Relaxed structures: Co2AlSi

The outermost plane of Al on both faces of a (110) film of Co2AlSi was replaced by Zn, Ga or In. The film has 16 atoms in its cell. They relaxed, at the in-plane lattice that an earlier step gave it.

A (110) film of Co2AlSi, about 8 Å thick (on the ordered crystal's own axes), relaxed in PBEsol:
16
Lattice="6.0437 0 0 0 3.791 0 0 0 18.6866" pbc="T T F"
Si 3.022 0 6.316
Al 0 0 6.417
Co 1.713 1.895 6.564
Co 4.331 1.895 6.564
Al 0 1.895 8.348
Co 1.642 0 8.415
Co 4.402 0 8.415
Si 3.022 1.895 8.398
Al 0 0 10.338
Si 3.022 0 10.288
Co 1.642 1.895 10.272
Co 4.402 1.895 10.272
Co 1.713 0 12.122
Co 4.331 0 12.122
Al 0 1.895 12.27
Si 3.022 1.895 12.37

A (110) film of Co2AlSi, about 8 Å thick (on the ordered crystal's own axes), relaxed in r2SCAN:
16
Lattice="6.0437 0 0 0 3.791 0 0 0 18.6866" pbc="T T F"
Si 3.022 0 6.293
Al 0 0 6.426
Co 1.721 1.895 6.566
Co 4.322 1.895 6.566
Al 0 1.895 8.346
Co 1.639 0 8.414
Co 4.405 0 8.414
Si 3.022 1.895 8.401
Al 0 0 10.341
Si 3.022 0 10.285
Co 1.639 1.895 10.273
Co 4.405 1.895 10.273
Co 1.721 0 12.121
Co 4.322 0 12.121
Al 0 1.895 12.261
Si 3.022 1.895 12.394

A (110) film of Co2AlSi, about 8 Å thick (on the ordered crystal's own axes), with Zn for the outermost Al, spin-polarized, relaxed in PBEsol:
16
Lattice="6.0437 0 0 0 3.791 0 0 0 19.0542" pbc="T T F"
Zn 0 0 6.586
Si 3.022 0 6.59
Co 1.705 1.895 6.743
Co 4.339 1.895 6.743
Al 0 1.895 8.514
Co 1.64 0 8.615
Co 4.404 0 8.615
Si 3.022 1.895 8.583
Co 1.64 1.895 10.439
Co 4.404 1.895 10.439
Al 0 0 10.54
Si 3.022 0 10.471
Co 1.705 0 12.312
Co 4.339 0 12.312
Zn 0 1.895 12.468
Si 3.022 1.895 12.464

A (110) film of Co2AlSi, about 8 Å thick (on the ordered crystal's own axes), with Zn for the outermost Al, spin-polarized, relaxed in r2SCAN (doubtful):
16
Lattice="6.0437 0 0 0 3.791 0 0 0 19.0542" pbc="T T F"
Zn 0 0 6.571
Si 3.022 0 6.629
Co 1.68 1.895 6.696
Co 4.364 1.895 6.696
Al 0 1.895 8.506
Co 1.651 0 8.612
Co 4.392 0 8.612
Si 3.022 1.895 8.556
Co 1.651 1.895 10.443
Co 4.392 1.895 10.443
Al 0 0 10.548
Si 3.022 0 10.499
Co 1.68 0 12.358
Co 4.364 0 12.358
Si 3.022 1.895 12.425
Zn 0 1.895 12.483

A (110) film of Co2AlSi, about 8 Å thick (on the ordered crystal's own axes), with Ga for the outermost Al, spin-polarized, relaxed in PBEsol:
16
Lattice="6.0437 0 0 0 3.791 0 0 0 19.0542" pbc="T T F"
Ga 0 0 6.562
Si 3.022 0 6.567
Co 1.674 1.895 6.734
Co 4.37 1.895 6.734
Al 0 1.895 8.537
Co 1.65 0 8.607
Co 4.393 0 8.607
Si 3.022 1.895 8.566
Co 1.65 1.895 10.447
Co 4.393 1.895 10.447
Al 0 0 10.517
Si 3.022 0 10.488
Co 1.674 0 12.32
Co 4.37 0 12.32
Ga 0 1.895 12.493
Si 3.022 1.895 12.487

A (110) film of Co2AlSi, about 8 Å thick (on the ordered crystal's own axes), with Ga for the outermost Al, spin-polarized, relaxed in r2SCAN (doubtful):
16
Lattice="6.0437 0 0 0 3.791 0 0 0 19.0542" pbc="T T F"
Ga 0 0 6.551
Si 3.022 0 6.633
Co 1.635 1.895 6.656
Co 4.409 1.895 6.656
Al 0 1.895 8.535
Si 3.022 1.895 8.544
Co 1.654 0 8.591
Co 4.39 0 8.591
Al 0 0 10.519
Si 3.022 0 10.511
Co 1.654 1.895 10.463
Co 4.39 1.895 10.463
Co 1.635 0 12.398
Co 4.409 0 12.398
Si 3.022 1.895 12.422
Ga 0 1.895 12.503

A (110) film of Co2AlSi, about 8 Å thick (on the ordered crystal's own axes), with In for the outermost Al, spin-polarized, relaxed in PBEsol:
16
Lattice="6.0437 0 0 0 3.791 0 0 0 19.0542" pbc="T T F"
In 0 0 6.178
Si 3.022 0 6.563
Co 1.726 1.895 6.738
Co 4.318 1.895 6.738
Al 0 1.895 8.518
Co 1.637 0 8.61
Co 4.407 0 8.61
Si 3.022 1.895 8.595
Co 1.637 1.895 10.444
Co 4.407 1.895 10.444
Al 0 0 10.536
Si 3.022 0 10.459
Co 1.726 0 12.316
Co 4.318 0 12.316
Si 3.022 1.895 12.491
In 0 1.895 12.876

A (110) film of Co2AlSi, about 8 Å thick (on the ordered crystal's own axes), with In for the outermost Al, spin-polarized, relaxed in r2SCAN (doubtful):
16
Lattice="6.0437 0 0 0 3.791 0 0 0 19.0542" pbc="T T F"
In 0 0 6.161
Si 3.022 0 6.621
Co 1.712 1.895 6.701
Co 4.332 1.895 6.701
Al 0 1.895 8.514
Co 1.64 0 8.604
Co 4.404 0 8.604
Si 3.022 1.895 8.578
Co 1.64 1.895 10.45
Co 4.404 1.895 10.45
Al 0 0 10.54
Si 3.022 0 10.476
Co 1.712 0 12.354
Co 4.332 0 12.354
Si 3.022 1.895 12.433
In 0 1.895 12.893
